Crystal record: Fe3Pt2 (P-3m1)

Fe3Pt2 was modelled from Al3Ni2 (P-3m1) by replacing Al by Fe, then replacing Ni by Pt.

VASP relaxed the cell in PBEsol, with PBE PAW potentials (Fe, Pt), a 500 eV cutoff, Gaussian smearing of 0.1 eV. A copy was also relaxed with the machine-learned potential MACE-MPA-0.

Computing times, on virtual CPUs of a shared AMD EPYC server
Method | k-points | One run
PBEsol (VASP) | 11×11×8 | not given
mBEEF (VASP) | 11×11×8 | not given
r2SCAN (GPAW) | 11×11×8 | 8.2 min on 8 CPUs
RPA@PBEsol (VASP) | n/a | not given
MACE-MPA-0 | n/a | under 1 s on 1 CPU
PBEsol+DMFT (w2dynamics) | 14×14×10 | not given
One run is the wall time to compute the 5-atom cell from scratch, at fixed geometry with those k-points, plus any analysis of its bands, orbitals and charges, which differs between methods. The RPA's time for a cell covers about twenty starts of its program, on the primitive cell and several k-meshes, which count as one run. DMFT's k-points and times are for primitive cells, which can have fewer atoms, and one run covers its bands and all the iterations of its loop.

The anisotropy is the energy with the spins across an axis, as a mean over such directions, less that with them along it. Here that axis is the crystal's main axis of symmetry. It is the spin-orbit part alone, with no dipolar or shape energy, for a perfectly ordered crystal at 0 K, from the magnetic force theorem on a finer k-mesh than the one listed (in the first method, 18×18×13). In tests on 17 metals, PBEsol gave the measured sign for 16, but came within a factor of two for only 10. Bulk Fe3Pt2 was computed with parallel spins. At its relaxed geometry under PBEsol, the lower of two antiparallel starts ends about 15 meV per magnetic atom higher, and no other order was tried.

The crystal is trigonal (P-3m1). Its primitive cell in POSCAR format:
Fe3Pt2
1.0
4.128 0 0
-2.064 3.575 0
0 0 5.1004
Fe Pt
3 2
Direct
0 0 0
0.3333 0.6667 0.6327
0.6667 0.3333 0.3673
0.3333 0.6667 0.1526
0.6667 0.3333 0.8474

At 0 K, MACE-MPA-0 finds a vibration that is very soft or unstable. In PBEsol it is unstable against its elements. The RPA's numerical error is about 5 meV per atom in a crystal with a clear gap and 15 in one without (40 in a magnetic metal), or at times three times that, so it doesn't resolve smaller differences. Its formation energies count from magnetic elements whose own energies can be 0.1 to 0.2 eV per atom off. In RPA@PBEsol (VASP), at the PBEsol geometry and so with some strain energy, this crystal's formation energy from the elements is 0.031 eV/atom.

Formation energy (eV/atom): PBEsol gives 0.244, MACE-MPA-0 gives 0.152
Spin moment per atom (μB): PBEsol gives 1.96
Volume per atom (Å³): PBEsol gives 15.05, MACE-MPA-0 gives 15.91
Magnetocrystalline anisotropy (positive for an easy axis), in meV/atom: PBEsol gives −0.169

It has no band gap in PBEsol, and the states at the Fermi level are mainly Fe d. In GPAW, PBEsol gives a magnetocrystalline anisotropy (positive for an easy axis) of −0.103 meV/atom. With levels on about a quarter more k-points along each axis than its usual fine mesh, PBEsol gives a magnetocrystalline anisotropy (positive for an easy axis) of −0.183 meV/atom. The force field EAM disagrees on the volume per atom, giving 13.74 Å³. LDA in the program GPAW has no result, as it didn't converge within the allowed steps. Dynamical mean-field theory (PBEsol+DMFT in w2dynamics; U = 6.6 eV and J = 0.82 eV on Fe d) describes the paramagnet at 600 K. Such results depend on U and J. The paramagnet is a metal whose carriers scatter strongly off the large moments of Fe, so no mass enhancement is given. It has unscreened d moments of up to 2.8 μB.